K8CrO6 (P63cm)

The starting structure is that of Rb8SnO6 (P63cm), with Sn replaced by Cr, and Rb replaced by K.

VASP relaxed the atoms and the lattice in PBE+U, with PBE PAW potentials (O, K_sv, Cr_pv), a 520 eV cutoff, Gaussian smearing of 0.05 eV, U = 3.7 eV on Cr d and 4×4×2 k-points along the computed cell's own vectors. r2SCAN was run once at that geometry, with no U, from the same starting spins. Its potential for Cr has the 3p shell in the core. The spins are collinear and spin–orbit coupling is left out, so no moment has an orbital part. An atom's moment is the part within a sphere round it, so the atoms' moments needn't add up to the cell's. In a test, such moments on V to Ni lay typically 0.2 to 0.4 μB from measured ordered moments. In a test, a search of spin orders like the one below ended with antiparallel spins for three in four known antiferromagnets, and with parallel ones for seven in eight ferromagnets.

Computing times, on virtual CPUs of a shared Intel Xeon server
Method | k-points | Work | Runs | Total CPU time
PBE+U (VASP) | 4×4×2 | 1 cell of 30 atoms, relaxed | 3 | 2.4 h
r2SCAN (VASP) | 4×4×2 | 1 cell of 30 atoms, fixed geometry | 1 | 2.9 h
A total includes any relaxation, mostly from another method's geometry, and further runs for band edges, spin states, other properties or references, whose cells and meshes can differ.

The PBE+U formation energy is against the pure elements, each relaxed by the same method but with no U on Cr. It includes the fitted corrections of Wang et al. (2021) that the Materials Project uses: −0.687 eV for each O and −1.999 eV for each Cr. In a test on known compounds, such values lay typically 0.05 eV per atom from measured enthalpies, and over 0.18 in one case of ten. It doesn't show whether the crystal is stable against other compounds.

Property | Method and value
Net spin moment of the 30-atom cell | PBE+U gives 4.00 μB, r2SCAN gives 4.00 μB
Formation energy | PBE+U gives −1.593 eV/atom
Volume | PBE+U gives 21.29 Å³ per atom

In PBE+U the state given has parallel spins, and a gap at the computed k-points. Its spins started with sizes of 4 μB on Cr. The crystal was first relaxed from a start with parallel spins, and one other pattern of signs was then tried at that geometry. The first state is the one given. The other had antiparallel spins that cancel, and lay within 1 meV per atom of Cr of it, above or below. So small a difference leaves the true order open. The relaxation kept the symmetry of the atoms and their starting spins. Any distortions of under 0.02 Å were then averaged out.

The crystal is hexagonal, P63cm (No. 185), with a = 7.080 Å, c = 14.713 Å. These and the sites are of the conventional cell, and the computed one has 30 atoms.

Element | Site | Position | Spin moment in PBE+U (μB) | Spin moment in r2SCAN (μB)
O | 6c | 0, 0.2440, 0.4548 | −0.02 | 0.01
O | 4b | 1/3, 2/3, 0.2287 | 0.00 | 0.00
O | 2a | 0, 0, 0.1210 | −0.01 | 0.02
K | 6c | 0, 0.2826, 0.2724 | 0.00 | 0.00
K | 6c | 0, 0.6063, 0.1201 | 0.00 | 0.00
K | 4b | 1/3, 2/3, 0.4154 | 0.00 | 0.00
Cr | 2a | 0, 0, 0.4945 | 1.99 | 1.86